Crystal record: Mn3Fe3Ni4 (P4/mmm)

The starting structure is that of Fe3Ni2 (P4/mmm), with half of the Fe replaced by Mn in one ordered arrangement.

We optimised the atoms and lattice with plane-wave PBEsol in VASP, keeping the symmetry. For comparison we relaxed it with the machine-learned potential PET-OMat-S.

Computing times, on virtual CPUs of a shared server
Method | k-points | One run
PBEsol (VASP) | 12×12×2 | 5 min on 8 CPUs
PET-OMat-S | n/a | under 1 s on 1 CPU
One run is the wall time to compute the 10-atom cell from scratch, at fixed geometry with those k-points, plus any analysis of its bands, orbitals and charges, which differs between methods.

The formation energy's elemental references include antiferromagnetic fcc Mn. The spins were started parallel, and another order may lie lower. The k-mesh alone can make changes of about 3% in the density of states, so its trend here is hardly resolved.

{"space_group": "P4/mmm (No. 123)", "abc_angstrom": [2.439, 2.439, 17.71], "angles": [90, 90, 90], "sites": [["Mn", "2g", 0, 0, 0.0968], ["Mn", "1b", 0, 0, 0.5], ["Fe", "2g", 0, 0, 0.2986], ["Fe", "1c", 0.5, 0.5, 0], ["Ni", "2h", 0.5, 0.5, 0.1971], ["Ni", "2h", 0.5, 0.5, 0.4002]]}

At 0 K, PET-OMat-S finds no imaginary vibration at the zone centre.

Property | Method and value
Formation energy (eV/atom) | PET-OMat-S gives −0.016
Volume per atom (Å³) | PET-OMat-S gives 11.15
Bulk modulus (GPa) | PET-OMat-S gives 108

The force field MEAM disagrees on the bulk modulus, giving 166 GPa. PBEsol in the program Quantum ESPRESSO has no result, as it failed a test of convergence.